HfZr3In4N8 (I4mm)

This crystal was derived from HfN (Fm-3m) by making a 2 + 2 superlattice of Hf and In (001) planes, then replacing 75% of the Hf by Zr in an ordered pattern.

r2SCAN: meta-GGA DFT (our DFT code), gave the structure
PET-MAD-S 1.6: machine-learned potential, relaxed for itself

Computing times, on virtual CPUs of a shared AMD EPYC server
Method | k-points | One run
r2SCAN (our DFT code) | 7×7×7 | 4 min on 1 CPU
r2SCAN (VASP) | 7×7×7 | not given
r2SCAN+SOC (our DFT code) | 7×7×7 | 8.3 min on 2 CPUs
HSE06 (our DFT code) | 7×7×7 | 4.2 min on 12 CPUs
PET-MAD-S 1.6 | n/a | under 1 s on 1 CPU
One run is the wall time to compute the 16-atom cell from scratch, at fixed geometry with those k-points, plus any analysis of its bands, orbitals and charges, which differs between methods.

The density of states is a broadened average over interpolated bands, and can be 20% or more from the value at the Fermi level itself.

Property | r2SCAN | PET-MAD-S 1.6
Formation energy (eV/atom) | −0.856 | −0.895
Volume per atom (Å³) | 12.35 | 12.41
Bulk modulus (GPa) | n/a | 196
Density of states within 0.4 eV of E_F (states/eV per atom) | 0.17 | n/a

It has no band gap in r2SCAN. It has none in HSE06 either.

At 0 K, PET-MAD-S 1.6 finds no imaginary vibration in a supercell of 64 atoms.

{"space_group": "I4mm (No. 107)", "abc_angstrom": [4.565, 4.565, 18.968], "angles": [90, 90, 90], "sites": [["N", "2a", 0, 0, 0.4964], ["N", "2a", 0, 0, 0.9996], ["N", "2a", 0, 0, 0.7471], ["N", "2a", 0, 0, 0.2498], ["N", "4b", 0, 0.5, 0.1256], ["N", "4b", 0, 0.5, 0.3774], ["In", "4b", 0, 0.5, 0.0011], ["Zr", "4b", 0, 0.5, 0.2545], ["In", "2a", 0, 0, 0.6242], ["In", "2a", 0, 0, 0.124], ["Zr", "2a", 0, 0, 0.8702], ["Hf", "2a", 0, 0, 0.3715]]}